Relaxed structures: Mo4S2Se5Te

One point defect at a time was put into Mo4S2Se5Te: S-on-Se antisite (site 2 of 5); Mo-on-Se antisite (site 3 of 5). The perfect cell has 36 atoms. Its lattice was held, and the atoms relaxed.

Mo4S2Se5Te (P3m1), relaxed in r2SCAN+rVV10 (VASP):
{"group": "P3m1", "cell": {"a": 3.301, "c": 26.163}, "sites": [["Mo", "1a", 0, 0, 0.3844], ["Mo", "1a", 0, 0, 0.8681], ["Mo", "1b", "1/3", "2/3", 0.1179], ["Mo", "1b", "1/3", "2/3", 0.6263], ["S", "1a", 0, 0, 0.5683], ["S", "1a", 0, 0, 0.6844], ["Se", "1a", 0, 0, 0.0549], ["Se", "1b", "1/3", "2/3", 0.3208], ["Se", "1b", "1/3", "2/3", 0.4479], ["Se", "1b", "1/3", "2/3", 0.8046], ["Se", "1b", "1/3", "2/3", 0.9317], ["Te", "1a", 0, 0, 0.1908]]}

A neutral S-on-Se antisite (site 2 of 5) in Mo4S2Se5Te (P3m1), 36-atom cell, relaxed in r2SCAN+rVV10 (VASP):
{"group": "P31m", "cell": {"a": 5.717, "c": 26.163}, "sites": [["Mo", "1a", 0, 0, 0.1187], ["Mo", "1a", 0, 0, 0.6258], ["Mo", "2b", "1/3", "2/3", 0.1188], ["Mo", "2b", "1/3", "2/3", 0.6258], ["Mo", "3c", 0, 0.3286, 0.383], ["Mo", "3c", 0, 0.3333, 0.8683], ["S", "1a", 0, 0, 0.3255], ["S", "3c", 0, 0.3333, 0.6839], ["S", "3c", 0, 0.3335, 0.5678], ["Se", "1a", 0, 0, 0.4479], ["Se", "1a", 0, 0, 0.8048], ["Se", "1a", 0, 0, 0.9319], ["Se", "2b", "1/3", "2/3", 0.3195], ["Se", "2b", "1/3", "2/3", 0.4462], ["Se", "2b", "1/3", "2/3", 0.8048], ["Se", "2b", "1/3", "2/3", 0.9319], ["Se", "3c", 0, 0.3336, 0.0558], ["Te", "3c", 0, 0.3327, 0.1917]]}

A neutral S-on-Se antisite (site 2 of 5) in Mo4S2Se5Te (P3m1), 36-atom cell, relaxed in rev-vdW-DF2 (VASP):
{"group": "P31m", "cell": {"a": 5.706, "c": 25.975}, "sites": [["Mo", "1a", 0, 0, 0.1188], ["Mo", "1a", 0, 0, 0.6257], ["Mo", "2b", "1/3", "2/3", 0.1191], ["Mo", "2b", "1/3", "2/3", 0.6258], ["Mo", "3c", 0, 0.3286, 0.3828], ["Mo", "3c", 0, 0.3333, 0.8683], ["S", "1a", 0, 0, 0.3243], ["S", "3c", 0, 0.3333, 0.6847], ["S", "3c", 0, 0.3335, 0.5669], ["Se", "1a", 0, 0, 0.4488], ["Se", "1a", 0, 0, 0.8037], ["Se", "1a", 0, 0, 0.9331], ["Se", "2b", "1/3", "2/3", 0.3182], ["Se", "2b", "1/3", "2/3", 0.4471], ["Se", "2b", "1/3", "2/3", 0.8037], ["Se", "2b", "1/3", "2/3", 0.9331], ["Se", "3c", 0, 0.3336, 0.0548], ["Te", "3c", 0, 0.3326, 0.1931]]}

A neutral Mo-on-Se antisite (site 3 of 5) in Mo4S2Se5Te (P3m1), 36-atom cell, spin-polarized, relaxed in r2SCAN+rVV10 (VASP):
{"group": "P31m", "cell": {"a": 5.717, "c": 26.163}, "sites": [["Mo", "1a", 0, 0, 0.0486], ["Mo", "1a", 0, 0, 0.3841], ["Mo", "1a", 0, 0, 0.8701], ["Mo", "2b", "1/3", "2/3", 0.3841], ["Mo", "2b", "1/3", "2/3", 0.871], ["Mo", "3c", 0, 0.6667, 0.6275], ["Mo", "3c", 0, 0.6741, 0.1141], ["S", "1a", 0, 0, 0.5696], ["S", "1a", 0, 0, 0.6854], ["S", "2b", "1/3", "2/3", 0.5696], ["S", "2b", "1/3", "2/3", 0.6854], ["Se", "2b", "1/3", "2/3", 0.0504], ["Se", "3c", 0, 0.6654, 0.8071], ["Se", "3c", 0, 0.6667, 0.3205], ["Se", "3c", 0, 0.6667, 0.4477], ["Se", "3c", 0, 0.6701, 0.9344], ["Te", "1a", 0, 0, 0.1886], ["Te", "2b", "1/3", "2/3", 0.1891]]}

A neutral Mo-on-Se antisite (site 3 of 5) in Mo4S2Se5Te (P3m1), 36-atom cell, spin-polarized, relaxed in rev-vdW-DF2 (VASP):
{"group": "P31m", "cell": {"a": 5.706, "c": 25.975}, "sites": [["Mo", "1a", 0, 0, 0.0479], ["Mo", "1a", 0, 0, 0.3838], ["Mo", "1a", 0, 0, 0.8702], ["Mo", "2b", "1/3", "2/3", 0.3839], ["Mo", "2b", "1/3", "2/3", 0.8711], ["Mo", "3c", 0, 0.6667, 0.6274], ["Mo", "3c", 0, 0.6798, 0.114], ["S", "1a", 0, 0, 0.5687], ["S", "1a", 0, 0, 0.6862], ["S", "2b", "1/3", "2/3", 0.5687], ["S", "2b", "1/3", "2/3", 0.6862], ["Se", "2b", "1/3", "2/3", 0.0497], ["Se", "3c", 0, 0.6655, 0.806], ["Se", "3c", 0, 0.6664, 0.3191], ["Se", "3c", 0, 0.6668, 0.4486], ["Se", "3c", 0, 0.6701, 0.9357], ["Te", "1a", 0, 0, 0.1914], ["Te", "2b", "1/3", "2/3", 0.1902]]}
